Orthorhombic TbMn2OsB4 from first principles

The starting structure is that of ScOs3B4 (Cmcm), with Sc replaced by Tb, and the Os on one of its sites replaced by Mn.

Method
VASP relaxed the atoms and the lattice in PBE, with PBE PAW potentials (B, Mn_pv, Tb_3, Os), a 520 eV cutoff, Gaussian smearing of 0.1 eV and 9×9×3 k-points along the computed cell's own vectors. The spins are collinear and spin–orbit coupling is left out, so no moment has an orbital part. An atom's moment is the part within a sphere round it, so the atoms' moments needn't add up to the cell's.

Computing times, on virtual CPUs of a shared Intel Xeon server
Method | k-points | Work | Runs | Total CPU time
PBE (VASP) | 9×9×3 | 1 cell of 16 atoms, relaxed | 5 | 1.7 h
A total includes any relaxation, mostly from another method's geometry, and further runs for band edges, spin states, other properties or references, whose cells and meshes can differ.

The 4f electrons of Tb are frozen in the core, as in Tb³⁺, so no computed moment includes theirs. By Hund's rules the free ion has 9 μB, from spin and orbit together, and a crystal's field can lower that. The PBE formation energy is against the pure elements, each relaxed by the same method, and has no fitted corrections. In a test on known compounds, such values lay typically 0.05 eV per atom from measured enthalpies, and over 0.18 in one case of ten. It doesn't show whether the crystal is stable against other compounds.

Structure
The crystal is orthorhombic, Cmcm (No. 63), with a = 3.031 Å, b = 11.377 Å, c = 9.665 Å. These and the sites are of the conventional cell, and the computed one has 16 atoms.

Element | Site | Position | Spin moment in PBE, without the 4f electrons of Tb (μB)
B | 4c | 0, 0.6499, 1/4 | 0.00
B | 4c | 0, 0.3571, 1/4 | 0.00
B | 8f | 0, 0.1633, 0.6206 | 0.00
Mn | 8f | 0, 0.2173, 0.1061 | 0.00
Tb | 4b | 0, 1/2, 0 | 0.00
Os | 4c | 0, 0.0046, 1/4 | 0.00

Results
Property | Method and value
Net spin moment of the 16-atom cell, without the 4f electrons of Tb | PBE gives 0.00 μB
Formation energy | PBE gives −0.298 eV/atom
Volume | PBE gives 10.42 Å³ per atom

In PBE the state given has no atom with a moment of 0.1 μB or more, and no gap or one of under 0.1 eV. Its spins started with sizes of 4 μB on Mn. The crystal was first relaxed from a start with parallel spins, and two other patterns of signs were then tried at that geometry. Both ended with much the same moments as the first. An order that wasn't tried may lie lower. The relaxation kept the symmetry of the atoms and their starting spins. Any distortions of under 0.02 Å were then averaged out.